Relaxed structures: TaRuCoZn

In TaRuCoZn, every Co atom was replaced by Fe or Ni. Each began in the structure of TaRuCoZn, and the atoms and the lattice relaxed within its symmetry.

TaRuCoZn (F-43m), relaxed in OFR2 (VASP):
{"group": "F-43m", "cell": {"a": 5.993}, "sites": [["Co", "4c", 0.25, 0.25, 0.25], ["Ru", "4d", 0.25, 0.25, 0.75], ["Ta", "4a", 0, 0, 0], ["Zn", "4b", 0, 0, 0.5]]}

TaRuCoZn (F-43m), relaxed in LAK (VASP):
{"group": "F-43m", "cell": {"a": 6.098}, "sites": [["Co", "4c", 0.25, 0.25, 0.25], ["Ru", "4d", 0.25, 0.25, 0.75], ["Ta", "4a", 0, 0, 0], ["Zn", "4b", 0, 0, 0.5]]}

TaRuCoZn (F-43m), relaxed in HISS (our DFT code):
{"group": "F-43m", "cell": {"a": 5.983}, "sites": [["Co", "4c", 0.25, 0.25, 0.25], ["Ru", "4d", 0.25, 0.25, 0.75], ["Ta", "4a", 0, 0, 0], ["Zn", "4b", 0, 0, 0.5]]}

TaRuFeZn (F-43m), spin-polarized, relaxed in PBEsol (our DFT code):
{"group": "F-43m", "cell": {"a": 5.996}, "sites": [["Fe", "4c", 0.25, 0.25, 0.25], ["Ru", "4d", 0.25, 0.25, 0.75], ["Ta", "4a", 0, 0, 0], ["Zn", "4b", 0, 0, 0.5]]}

TaRuFeZn (F-43m), spin-polarized, relaxed in LAK (VASP) (doubtful):
{"group": "F-43m", "cell": {"a": 6.193}, "sites": [["Fe", "4c", 0.25, 0.25, 0.25], ["Ru", "4d", 0.25, 0.25, 0.75], ["Ta", "4a", 0, 0, 0], ["Zn", "4b", 0, 0, 0.5]]}

TaRuFeZn (F-43m), spin-polarized, relaxed in HSE06 (our DFT code) (doubtful):
{"group": "F-43m", "cell": {"a": 6.132}, "sites": [["Fe", "4c", 0.25, 0.25, 0.25], ["Ru", "4d", 0.25, 0.25, 0.75], ["Ta", "4a", 0, 0, 0], ["Zn", "4b", 0, 0, 0.5]]}

TaRuFeZn (F-43m), spin-polarized, relaxed in HISS (our DFT code):
{"group": "F-43m", "cell": {"a": 6.09}, "sites": [["Fe", "4c", 0.25, 0.25, 0.25], ["Ru", "4d", 0.25, 0.25, 0.75], ["Ta", "4a", 0, 0, 0], ["Zn", "4b", 0, 0, 0.5]]}

TaRuNiZn (F-43m), unstable to distortion according to a learned potential, relaxed in PBEsol (our DFT code):
{"group": "F-43m", "cell": {"a": 6.023}, "sites": [["Ni", "4c", 0.25, 0.25, 0.25], ["Ru", "4d", 0.25, 0.25, 0.75], ["Ta", "4a", 0, 0, 0], ["Zn", "4b", 0, 0, 0.5]]}

TaRuNiZn (F-43m), unstable to distortion according to a learned potential, relaxed in LDA (VASP):
{"group": "F-43m", "cell": {"a": 5.983}, "sites": [["Ni", "4c", 0.25, 0.25, 0.25], ["Ru", "4d", 0.25, 0.25, 0.75], ["Ta", "4a", 0, 0, 0], ["Zn", "4b", 0, 0, 0.5]]}

TaRuNiZn (F-43m), unstable to distortion according to a learned potential, relaxed in OFR2 (VASP):
{"group": "F-43m", "cell": {"a": 6.03}, "sites": [["Ni", "4c", 0.25, 0.25, 0.25], ["Ru", "4d", 0.25, 0.25, 0.75], ["Ta", "4a", 0, 0, 0], ["Zn", "4b", 0, 0, 0.5]]}

TaRuNiZn (F-43m), unstable to distortion according to a learned potential, relaxed in LAK (VASP):
{"group": "F-43m", "cell": {"a": 6.134}, "sites": [["Ni", "4c", 0.25, 0.25, 0.25], ["Ru", "4d", 0.25, 0.25, 0.75], ["Ta", "4a", 0, 0, 0], ["Zn", "4b", 0, 0, 0.5]]}

TaRuNiZn (F-43m), unstable to distortion according to a learned potential, relaxed in HSE06 (our DFT code):
{"group": "F-43m", "cell": {"a": 6.048}, "sites": [["Ni", "4c", 0.25, 0.25, 0.25], ["Ru", "4d", 0.25, 0.25, 0.75], ["Ta", "4a", 0, 0, 0], ["Zn", "4b", 0, 0, 0.5]]}

TaRuNiZn (F-43m), unstable to distortion according to a learned potential, relaxed in HISS (our DFT code):
{"group": "F-43m", "cell": {"a": 6.024}, "sites": [["Ni", "4c", 0.25, 0.25, 0.25], ["Ru", "4d", 0.25, 0.25, 0.75], ["Ta", "4a", 0, 0, 0], ["Zn", "4b", 0, 0, 0.5]]}
